Relaxed structures: ZrNb2N3

Hydrostatic pressure was applied to ZrNb2N3. The atoms and the lattice relaxed at each pressure.

ZrNb2N3 (P-3m1), unstable to distortion according to a learned potential, relaxed in PBEsol (Quantum ESPRESSO):
{"group": "P-3m1", "cell": {"a": 3.137, "c": 7.661}, "sites": [["N", "1a", 0, 0, 0], ["N", "2d", "1/3", "2/3", 0.3257], ["Nb", "2d", "1/3", "2/3", 0.8374], ["Zr", "1b", 0, 0, 0.5]]}

ZrNb2N3 (P-3m1), at 2 GPa, relaxed in PBEsol (Quantum ESPRESSO):
{"group": "P-3m1", "cell": {"a": 3.131, "c": 7.645}, "sites": [["N", "1a", 0, 0, 0], ["N", "2d", "1/3", "2/3", 0.3257], ["Nb", "2d", "1/3", "2/3", 0.8373], ["Zr", "1b", 0, 0, 0.5]]}

ZrNb2N3 (P-3m1), at 4 GPa, relaxed in PBEsol (Quantum ESPRESSO):
{"group": "P-3m1", "cell": {"a": 3.124, "c": 7.63}, "sites": [["N", "1a", 0, 0, 0], ["N", "2d", "1/3", "2/3", 0.3257], ["Nb", "2d", "1/3", "2/3", 0.8373], ["Zr", "1b", 0, 0, 0.5]]}

ZrNb2N3 (P-3m1), at 6 GPa, relaxed in PBEsol (Quantum ESPRESSO):
{"group": "P-3m1", "cell": {"a": 3.118, "c": 7.615}, "sites": [["N", "1a", 0, 0, 0], ["N", "2d", "1/3", "2/3", 0.3257], ["Nb", "2d", "1/3", "2/3", 0.8372], ["Zr", "1b", 0, 0, 0.5]]}

ZrNb2N3 (P-3m1), at 8 GPa, relaxed in PBEsol (Quantum ESPRESSO):
{"group": "P-3m1", "cell": {"a": 3.111, "c": 7.601}, "sites": [["N", "1a", 0, 0, 0], ["N", "2d", "1/3", "2/3", 0.3256], ["Nb", "2d", "1/3", "2/3", 0.8373], ["Zr", "1b", 0, 0, 0.5]]}
